Relaxed structures: MgZnTe2

Films of MgZnTe2 with (11-20) faces were cut to different thicknesses. Each has the bulk's composition, and bare surfaces. The in-plane lattice was held at the bulk's, and all atoms relaxed.

The (11-20) surface of MgZnTe2 (P3m1), 6.7 Å film, relaxed in PBE (VASP):
12
Lattice="7.7476 0 0 0 7.3852 0 0 0 17.4731" pbc="T T F"
Te 1.456 4.755 6.271
Te 6.332 0.869 6.398
Mg 6.839 3.533 6.89
Zn 0.873 7.172 7.033
Zn 5.247 0.167 8.737
Te 2.569 0.973 8.737
Mg 2.493 3.881 8.737
Te 5.176 4.786 8.737
Zn 0.873 7.172 10.44
Mg 6.839 3.533 10.583
Te 6.332 0.869 11.075
Te 1.456 4.755 11.202

The (11-20) surface of MgZnTe2 (P3m1), 8.9 Å film, relaxed in PBE (VASP):
16
Lattice="7.7476 0 0 0 7.3852 0 0 0 19.7096" pbc="T T F"
Te 1.406 4.742 6.177
Te 6.364 0.859 6.435
Mg 6.886 3.49 7.057
Zn 0.873 7.113 7.104
Mg 2.541 3.817 8.537
Zn 5.187 0.11 8.687
Te 2.568 0.949 8.753
Te 5.165 4.767 8.811
Te 1.291 4.767 10.898
Zn 1.314 0.11 11.023
Te 6.442 0.949 10.957
Mg 6.415 3.817 11.172
Zn 4.747 7.113 12.606
Mg 3.012 3.49 12.652
Te 2.49 0.859 13.274
Te 5.28 4.742 13.532

The (11-20) surface of MgZnTe2 (P3m1), 11.2 Å film, relaxed in PBE (VASP):
20
Lattice="7.7476 0 0 0 7.3852 0 0 0 21.9461" pbc="T T F"
Te 1.444 4.723 6.213
Te 6.371 0.831 6.443
Mg 6.889 3.476 6.974
Zn 0.882 7.096 7.113
Mg 2.526 3.794 8.609
Zn 5.193 0.094 8.708
Te 5.149 4.762 8.688
Te 2.577 0.929 8.766
Zn 1.276 0.067 10.973
Te 6.434 0.93 10.973
Mg 6.409 3.777 10.973
Te 1.296 4.744 10.973
Zn 5.193 0.094 13.238
Te 2.577 0.929 13.18
Mg 2.526 3.794 13.337
Te 5.149 4.762 13.258
Zn 0.882 7.096 14.833
Mg 6.889 3.476 14.972
Te 6.371 0.831 15.503
Te 1.444 4.723 15.733

The (11-20) surface of MgZnTe2 (P3m1), 13.4 Å film, relaxed in PBE (VASP):
24
Lattice="7.7476 0 0 0 7.3852 0 0 0 24.1826" pbc="T T F"
Te 1.434 4.721 6.167
Te 6.383 0.829 6.466
Mg 6.899 3.476 7.002
Zn 0.898 7.083 7.116
Mg 2.545 3.777 8.538
Zn 5.192 0.079 8.717
Te 5.157 4.746 8.729
Te 2.581 0.918 8.78
Te 1.275 4.738 10.871
Zn 1.275 0.048 10.996
Te 6.438 0.912 10.985
Mg 6.409 3.753 11.032
Zn 5.149 0.048 13.186
Te 2.565 0.912 13.198
Mg 2.535 3.753 13.15
Te 5.149 4.738 13.312
Te 6.455 0.918 15.403
Zn 1.318 0.079 15.466
Te 1.283 4.746 15.454
Mg 6.419 3.777 15.645
Zn 4.772 7.083 17.066
Mg 3.025 3.476 17.181
Te 2.509 0.829 17.716
Te 5.308 4.721 18.016
